Relaxed structures: Li2PtIn

In Li2PtIn, every Pt atom was replaced by Ni, Pd or Ag. Each began in the structure of Li2PtIn, and the atoms and the lattice relaxed within its symmetry.

Li2PtIn (F-43m), relaxed in WC (Quantum ESPRESSO):
{"group": "F-43m", "cell": {"a": 6.302}, "sites": [["In", "4c", 0.25, 0.25, 0.25], ["Li", "4b", 0, 0, 0.5], ["Li", "4d", 0.25, 0.25, 0.75], ["Pt", "4a", 0, 0, 0]]}

Li2PtIn (F-43m), relaxed in vdW-DF-cx (SIESTA):
{"group": "F-43m", "cell": {"a": 6.366}, "sites": [["In", "4c", 0.25, 0.25, 0.25], ["Li", "4b", 0, 0, 0.5], ["Li", "4d", 0.25, 0.25, 0.75], ["Pt", "4a", 0, 0, 0]]}

Li2NiIn (F-43m), relaxed in WC (Quantum ESPRESSO):
{"group": "F-43m", "cell": {"a": 6.131}, "sites": [["In", "4c", 0.25, 0.25, 0.25], ["Li", "4b", 0, 0, 0.5], ["Li", "4d", 0.25, 0.25, 0.75], ["Ni", "4a", 0, 0, 0]]}

Li2NiIn (F-43m), relaxed in vdW-DF-cx (SIESTA):
{"group": "F-43m", "cell": {"a": 6.199}, "sites": [["In", "4c", 0.25, 0.25, 0.25], ["Li", "4b", 0, 0, 0.5], ["Li", "4d", 0.25, 0.25, 0.75], ["Ni", "4a", 0, 0, 0]]}

Li2PdIn (F-43m), relaxed in WC (Quantum ESPRESSO):
{"group": "F-43m", "cell": {"a": 6.321}, "sites": [["In", "4c", 0.25, 0.25, 0.25], ["Li", "4b", 0, 0, 0.5], ["Li", "4d", 0.25, 0.25, 0.75], ["Pd", "4a", 0, 0, 0]]}

Li2PdIn (F-43m), relaxed in vdW-DF-cx (SIESTA):
{"group": "F-43m", "cell": {"a": 6.388}, "sites": [["In", "4c", 0.25, 0.25, 0.25], ["Li", "4b", 0, 0, 0.5], ["Li", "4d", 0.25, 0.25, 0.75], ["Pd", "4a", 0, 0, 0]]}

Li2AgIn (F-43m), relaxed in WC (Quantum ESPRESSO):
{"group": "F-43m", "cell": {"a": 6.497}, "sites": [["Ag", "4a", 0, 0, 0], ["In", "4c", 0.25, 0.25, 0.25], ["Li", "4b", 0, 0, 0.5], ["Li", "4d", 0.25, 0.25, 0.75]]}

Li2AgIn (F-43m), relaxed in vdW-DF-cx (SIESTA):
{"group": "F-43m", "cell": {"a": 6.567}, "sites": [["Ag", "4a", 0, 0, 0], ["In", "4c", 0.25, 0.25, 0.25], ["Li", "4b", 0, 0, 0.5], ["Li", "4d", 0.25, 0.25, 0.75]]}

Li2NiIn (F-43m), held on the lattice of Li2PtIn, spin-polarized, relaxed in PBEsol (VASP):
{"group": "F-43m", "cell": {"a": 6.29}, "sites": [["In", "4c", 0.25, 0.25, 0.25], ["Li", "4b", 0, 0, 0.5], ["Li", "4d", 0.25, 0.25, 0.75], ["Ni", "4a", 0, 0, 0]]}

Li2NiIn (F-43m), held on the lattice of Li2PtIn, spin-polarized, relaxed in WC (Quantum ESPRESSO):
{"group": "F-43m", "cell": {"a": 6.302}, "sites": [["In", "4c", 0.25, 0.25, 0.25], ["Li", "4b", 0, 0, 0.5], ["Li", "4d", 0.25, 0.25, 0.75], ["Ni", "4a", 0, 0, 0]]}

Li2NiIn (F-43m), held on the lattice of Li2PtIn, spin-polarized, relaxed in vdW-DF-cx (SIESTA):
{"group": "F-43m", "cell": {"a": 6.367}, "sites": [["In", "4c", 0.25, 0.25, 0.25], ["Li", "4b", 0, 0, 0.5], ["Li", "4d", 0.25, 0.25, 0.75], ["Ni", "4a", 0, 0, 0]]}
